InGaBi2 (Pmm2)

This crystal was derived from InGaSb2 (Pmm2; itself made from InSb by substitution) by replacing Sb by Bi.

PBEsol: plane-wave DFT (VASP), gave the structure
HSE06: hybrid DFT (VASP), at the PBEsol geometry
PET-MAD-S 1.6: machine-learned potential, relaxed for itself
TASK: meta-GGA DFT (VASP), at the PBEsol geometry

Computing times, on virtual CPUs of a shared Intel Xeon server
Method | k-points | One run
PBEsol (VASP) | 7×7×12 | 87 s on 1 CPU
TASK (VASP) | 7×7×12 | 20 min on 1 CPU
HSE06 (VASP) | 6×6×10 | 9.2 min on 16 CPUs
PET-MAD-S 1.6 | n/a | under 1 s on 1 CPU
One run is the wall time to compute the 4-atom cell from scratch, at fixed geometry with those k-points, plus any analysis of its bands, orbitals and charges, which differs between methods. HSE06 (VASP) takes its exact exchange from every second k-point along each axis.

PBEsol: This metal's shear constants change too much with the k-mesh or smearing to give. The Fermi velocity is from interpolated bands, which at times puts it 10 to 20% too low. HSE06 tends to make a metal's bands too wide and its moments too large, so a GGA is often nearer to measurement. TASK is a meta-GGA for band gaps, whose exchange depends strongly on the kinetic energy density, with LDA correlation. The density of states is a broadened average over interpolated bands, and can be 20% or more from the value at the Fermi level itself.

Property | PBEsol | HSE06 | PET-MAD-S 1.6 | TASK
Formation energy (eV/atom) | 0.061 | n/a | 0.091 | n/a
Volume per atom (Å³) | 26.85 | n/a | 28.13 | n/a
Bulk modulus (GPa) | 49 | n/a | 45 | n/a
Density of states at E_F (states/eV per atom) | 0.47 | 0.35 | n/a | 0.39
Highest phonon at Γ (cm⁻¹) | 126 | n/a | 126 | n/a
Mean Fermi velocity (10⁵ m/s) | 9.3 | 12.3 | n/a | 10.9

It has no band gap in PBEsol. It has none in HSE06 either. With 9×9×16 k-points in place of 7×7×12, PBEsol gives a mean Fermi velocity of 10.1 × 10⁵ m/s. r2SCAN in the program GPAW has no result, as its relaxation didn't settle in 14 steps.

At 0 K, PET-MAD-S 1.6 finds it unstable, with imaginary vibration in a supercell of 64 atoms (down to 48i cm⁻¹). In PBEsol it is unstable against its elements.

data_InGaBi2
_symmetry_space_group_name_H-M 'Pmm2'
_symmetry_Int_Tables_number 25
_cell_length_a 5.582
_cell_length_b 5.703
_cell_length_c 3.374
_cell_angle_alpha 90
_cell_angle_beta 90
_cell_angle_gamma 90
loop_
_atom_site_label
_atom_site_fract_x
_atom_site_fract_y
_atom_site_fract_z
Ga1 0 0 0.0298
In1 0.5 0.5 0.9723
Bi1 0.5 0 0.6477
Bi2 0 0.5 0.3502